Relaxed structures: KInS

Films of KInS with (001) faces were cut to different thicknesses. Each has the bulk's composition, and bare surfaces. Indices refer to the conventional cell of the ordered crystal (Cmcm). The in-plane lattice was held at the bulk's, and all atoms relaxed.

KInS (Cmcm), relaxed in r2SCAN:
{"group": "Cmcm", "cell": {"a": 3.948, "b": 14.867, "c": 6.125}, "sites": [["In", "4c", 0, 0.4649, 0.75], ["K", "4c", 0, 0.1831, 0.75], ["S", "4c", 0, 0.1491, 0.25]]}

KInS (Cmcm), relaxed in r2SCAN+rVV10:
{"group": "Cmcm", "cell": {"a": 3.926, "b": 14.713, "c": 6.018}, "sites": [["In", "4c", 0, 0.4651, 0.75], ["K", "4c", 0, 0.1824, 0.75], ["S", "4c", 0, 0.1495, 0.25]]}

The (001) surface of KInS (Cmcm), 6.0 Å film, relaxed in r2SCAN:
6
Lattice="7.6929 0.0035 0 -1.0151 3.8159 0 0 0 15.9917" pbc="T T F"
K 4.026 3.114 6.366
S 2.207 0.587 6.496
In 0.075 2.063 6.561
In 6.603 1.756 9.43
S 4.471 3.232 9.496
K 2.652 0.705 9.625

The (001) surface of KInS (Cmcm), 6.0 Å film, relaxed in PBEsol:
6
Lattice="7.6167 -0.0045 0 -1.009 3.793 0 0 0 15.9917" pbc="T T F"
K 3.987 3.091 6.388
S 2.196 0.584 6.502
In 0.071 2.049 6.584
In 6.537 1.739 9.408
S 4.411 3.204 9.489
K 2.62 0.697 9.604

The (001) surface of KInS (Cmcm), 6.0 Å film, relaxed in r2SCAN+rVV10:
6
Lattice="7.6123 -0.0063 0 -1.0093 3.7941 0 0 0 15.9917" pbc="T T F"
K 4.001 3.096 6.364
S 2.193 0.583 6.502
In 0.068 2.049 6.576
In 6.535 1.739 9.416
S 4.41 3.204 9.49
K 2.602 0.692 9.627

The (001) surface of KInS (Cmcm), 9.0 Å film, relaxed in r2SCAN:
9
Lattice="7.6929 0.0035 0 -1.0151 3.8159 0 0 0 18.9833" pbc="T T F"
K 4.009 3.109 6.341
S 2.165 0.576 6.41
In 0.035 2.052 6.567
K 2.647 0.704 9.492
In 6.648 1.768 9.492
S 4.505 3.241 9.492
In 0.035 2.052 12.416
S 2.165 0.576 12.574
K 4.009 3.109 12.643

The (001) surface of KInS (Cmcm), 9.0 Å film, relaxed in PBEsol:
9
Lattice="7.6167 -0.0045 0 -1.009 3.793 0 0 0 18.9833" pbc="T T F"
S 2.149 0.572 6.437
K 3.966 3.086 6.378
In 0.028 2.038 6.619
K 2.621 0.697 9.492
In 6.585 1.752 9.492
S 4.449 3.214 9.492
In 0.028 2.038 12.364
S 2.149 0.572 12.546
K 3.966 3.086 12.606

The (001) surface of KInS (Cmcm), 9.0 Å film, relaxed in r2SCAN+rVV10:
9
Lattice="7.6123 -0.0063 0 -1.0093 3.7941 0 0 0 18.9833" pbc="T T F"
K 3.979 3.09 6.348
S 2.146 0.571 6.421
In 0.023 2.038 6.598
K 2.606 0.693 9.492
In 6.577 1.75 9.492
S 4.442 3.213 9.492
In 0.023 2.038 12.385
S 2.146 0.571 12.562
K 3.979 3.09 12.635

The (001) surface of KInS (Cmcm), 12.0 Å film, relaxed in r2SCAN:
12
Lattice="7.6929 0.0035 0 -1.0151 3.8159 0 0 0 21.975" pbc="T T F"
K 4.039 3.117 6.294
S 2.197 0.584 6.381
In 0.066 2.061 6.557
S 4.532 3.249 9.421
K 2.656 0.707 9.464
In 6.676 1.776 9.496
In 0.002 2.043 12.479
K 4.022 3.113 12.511
S 2.145 0.571 12.554
In 6.611 1.759 15.418
S 4.481 3.235 15.594
K 2.639 0.702 15.681

The (001) surface of KInS (Cmcm), 12.0 Å film, relaxed in PBEsol:
12
Lattice="7.6167 -0.0045 0 -1.009 3.793 0 0 0 21.975" pbc="T T F"
K 4 3.095 6.349
S 2.183 0.581 6.426
In 0.062 2.047 6.633
S 4.48 3.223 9.44
K 2.634 0.701 9.481
In 6.616 1.76 9.524
S 2.127 0.566 12.535
In -0.009 2.028 12.451
K 3.974 3.088 12.494
In 6.545 1.741 15.342
S 4.424 3.208 15.549
K 2.607 0.694 15.626

The (001) surface of KInS (Cmcm), 12.0 Å film, relaxed in r2SCAN+rVV10:
12
Lattice="7.6123 -0.0063 0 -1.0093 3.7941 0 0 0 21.975" pbc="T T F"
K 4.012 3.099 6.311
S 2.179 0.58 6.404
In 0.058 2.047 6.603
S 4.473 3.221 9.429
K 2.619 0.697 9.475
In 6.609 1.758 9.513
S 2.13 0.567 12.546
In -0.006 2.03 12.462
K 3.984 3.091 12.5
In 6.545 1.741 15.372
S 4.424 3.208 15.571
K 2.591 0.689 15.664

The (001) surface of KInS (Cmcm), 15.0 Å film, relaxed in r2SCAN:
15
Lattice="7.6929 0.0035 0 -1.0151 3.8159 0 0 0 24.9666" pbc="T T F"
S 2.174 0.578 6.345
K 4.019 3.112 6.266
In 0.046 2.055 6.539
K 2.639 0.702 9.421
S 4.513 3.244 9.394
In 6.657 1.771 9.483
S 2.135 0.568 12.483
In -0.011 2.04 12.483
K 4.031 3.115 12.483
K 2.639 0.702 15.546
In 6.657 1.771 15.483
S 4.513 3.244 15.573
In 0.046 2.055 18.428
S 2.174 0.578 18.621
K 4.019 3.112 18.701

The (001) surface of KInS (Cmcm), 15.0 Å film, relaxed in PBEsol:
15
Lattice="7.6167 -0.0045 0 -1.009 3.793 0 0 0 24.9666" pbc="T T F"
K 3.977 3.089 6.341
S 2.157 0.574 6.41
In 0.038 2.041 6.64
S 4.46 3.217 9.431
K 2.615 0.696 9.458
In 6.597 1.755 9.535
S 2.116 0.563 12.483
In -0.023 2.025 12.483
K 3.985 3.091 12.483
In 6.597 1.755 15.431
K 2.615 0.696 15.509
S 4.46 3.217 15.536
In 0.038 2.041 18.327
S 2.157 0.574 18.557
K 3.977 3.089 18.625

The (001) surface of KInS (Cmcm), 15.0 Å film, relaxed in r2SCAN+rVV10:
15
Lattice="7.6123 -0.0063 0 -1.0093 3.7941 0 0 0 24.9666" pbc="T T F"
K 3.991 3.093 6.295
S 2.154 0.573 6.378
In 0.035 2.041 6.6
K 2.6 0.692 9.441
S 4.452 3.216 9.413
In 6.589 1.753 9.516
S 2.118 0.563 12.483
In -0.023 2.025 12.483
K 3.992 3.093 12.483
K 2.6 0.692 15.526
In 6.589 1.753 15.451
S 4.452 3.216 15.554
In 0.035 2.041 18.366
S 2.154 0.573 18.588
K 3.991 3.093 18.672
